Relaxed structures: PuIr3B2

Biaxial strain was applied to PuIr3B2 in the (0001) plane. Positive strain is tensile. Indices refer to the conventional cell of the ordered crystal (P6/mmm). The atoms and the rest of the lattice relaxed, so that the only stress is the imposed one.

PuIr3B2 (P6/mmm), spin-polarized, relaxed in LDA:
{"group": "P6/mmm", "cell": {"a": 5.585, "c": 2.874}, "sites": [["B", "2d", "1/3", "2/3", 0.5], ["Ir", "3f", 0, 0.5, 0], ["Pu", "1b", 0, 0, 0.5]]}

PuIr3B2 (P6/mmm), spin-polarized, relaxed in r2SCAN:
{"group": "P6/mmm", "cell": {"a": 5.677, "c": 2.896}, "sites": [["B", "2d", "1/3", "2/3", 0.5], ["Ir", "3f", 0, 0.5, 0], ["Pu", "1b", 0, 0, 0.5]]}

PuIr3B2 (P6/mmm), spin-polarized, relaxed in HSE12s:
{"group": "P6/mmm", "cell": {"a": 5.661, "c": 2.868}, "sites": [["B", "2d", "1/3", "2/3", 0.5], ["Ir", "3f", 0, 0.5, 0], ["Pu", "1b", 0, 0, 0.5]]}

PuIr3B2 (P6/mmm), spin-polarized, relaxed in HSE06:
{"group": "P6/mmm", "cell": {"a": 5.666, "c": 2.875}, "sites": [["B", "2d", "1/3", "2/3", 0.5], ["Ir", "3f", 0, 0.5, 0], ["Pu", "1b", 0, 0, 0.5]]}

PuIr3B2 (P6/mmm), +0.8% biaxial strain in the (0001) plane, spin-polarized, relaxed in PBEsol:
{"group": "P6/mmm", "cell": {"a": 5.663, "c": 2.874}, "sites": [["B", "2d", "1/3", "2/3", 0.5], ["Ir", "3f", 0, 0.5, 0], ["Pu", "1b", 0, 0, 0.5]]}

PuIr3B2 (P6/mmm), +0.8% biaxial strain in the (0001) plane, spin-polarized, relaxed in r2SCAN:
{"group": "P6/mmm", "cell": {"a": 5.722, "c": 2.882}, "sites": [["B", "2d", "1/3", "2/3", 0.5], ["Ir", "3f", 0, 0.5, 0], ["Pu", "1b", 0, 0, 0.5]]}

PuIr3B2 (P6/mmm), +0.8% biaxial strain in the (0001) plane, spin-polarized, relaxed in HSE12s:
{"group": "P6/mmm", "cell": {"a": 5.706, "c": 2.856}, "sites": [["B", "2d", "1/3", "2/3", 0.5], ["Ir", "3f", 0, 0.5, 0], ["Pu", "1b", 0, 0, 0.5]]}

PuIr3B2 (P6/mmm), +1.6% biaxial strain in the (0001) plane, spin-polarized, relaxed in PBEsol:
{"group": "P6/mmm", "cell": {"a": 5.708, "c": 2.859}, "sites": [["B", "2d", "1/3", "2/3", 0.5], ["Ir", "3f", 0, 0.5, 0], ["Pu", "1b", 0, 0, 0.5]]}

PuIr3B2 (P6/mmm), +1.6% biaxial strain in the (0001) plane, spin-polarized, relaxed in r2SCAN:
{"group": "P6/mmm", "cell": {"a": 5.768, "c": 2.869}, "sites": [["B", "2d", "1/3", "2/3", 0.5], ["Ir", "3f", 0, 0.5, 0], ["Pu", "1b", 0, 0, 0.5]]}

PuIr3B2 (P6/mmm), +1.6% biaxial strain in the (0001) plane, spin-polarized, relaxed in HSE12s:
{"group": "P6/mmm", "cell": {"a": 5.751, "c": 2.846}, "sites": [["B", "2d", "1/3", "2/3", 0.5], ["Ir", "3f", 0, 0.5, 0], ["Pu", "1b", 0, 0, 0.5]]}

PuIr3B2 (P6/mmm), +2.4% biaxial strain in the (0001) plane, spin-polarized, relaxed in PBEsol:
{"group": "P6/mmm", "cell": {"a": 5.753, "c": 2.845}, "sites": [["B", "2d", "1/3", "2/3", 0.5], ["Ir", "3f", 0, 0.5, 0], ["Pu", "1b", 0, 0, 0.5]]}

PuIr3B2 (P6/mmm), +2.4% biaxial strain in the (0001) plane, spin-polarized, relaxed in LDA:
{"group": "P6/mmm", "cell": {"a": 5.718, "c": 2.825}, "sites": [["B", "2d", "1/3", "2/3", 0.5], ["Ir", "3f", 0, 0.5, 0], ["Pu", "1b", 0, 0, 0.5]]}

PuIr3B2 (P6/mmm), +2.4% biaxial strain in the (0001) plane, spin-polarized, relaxed in r2SCAN:
{"group": "P6/mmm", "cell": {"a": 5.813, "c": 2.857}, "sites": [["B", "2d", "1/3", "2/3", 0.5], ["Ir", "3f", 0, 0.5, 0], ["Pu", "1b", 0, 0, 0.5]]}

PuIr3B2 (P6/mmm), +2.4% biaxial strain in the (0001) plane, spin-polarized, relaxed in HSE12s:
{"group": "P6/mmm", "cell": {"a": 5.796, "c": 2.837}, "sites": [["B", "2d", "1/3", "2/3", 0.5], ["Ir", "3f", 0, 0.5, 0], ["Pu", "1b", 0, 0, 0.5]]}

PuIr3B2 (P6/mmm), +2.4% biaxial strain in the (0001) plane, spin-polarized, relaxed in HSE06:
{"group": "P6/mmm", "cell": {"a": 5.802, "c": 2.842}, "sites": [["B", "2d", "1/3", "2/3", 0.5], ["Ir", "3f", 0, 0.5, 0], ["Pu", "1b", 0, 0, 0.5]]}

PuIr3B2 (P6/mmm), +2.4% biaxial strain in the (0001) plane, other dimensions held, spin-polarized, relaxed in PBEsol:
{"group": "P6/mmm", "cell": {"a": 5.753, "c": 2.893}, "sites": [["B", "2d", "1/3", "2/3", 0.5], ["Ir", "3f", 0, 0.5, 0], ["Pu", "1b", 0, 0, 0.5]]}

PuIr3B2 (P6/mmm), +2.4% biaxial strain in the (0001) plane, other dimensions held, spin-polarized, relaxed in r2SCAN:
{"group": "P6/mmm", "cell": {"a": 5.813, "c": 2.896}, "sites": [["B", "2d", "1/3", "2/3", 0.5], ["Ir", "3f", 0, 0.5, 0], ["Pu", "1b", 0, 0, 0.5]]}

PuIr3B2 (P6/mmm), +2.4% biaxial strain in the (0001) plane, other dimensions held, spin-polarized, relaxed in HSE12s:
{"group": "P6/mmm", "cell": {"a": 5.796, "c": 2.868}, "sites": [["B", "2d", "1/3", "2/3", 0.5], ["Ir", "3f", 0, 0.5, 0], ["Pu", "1b", 0, 0, 0.5]]}
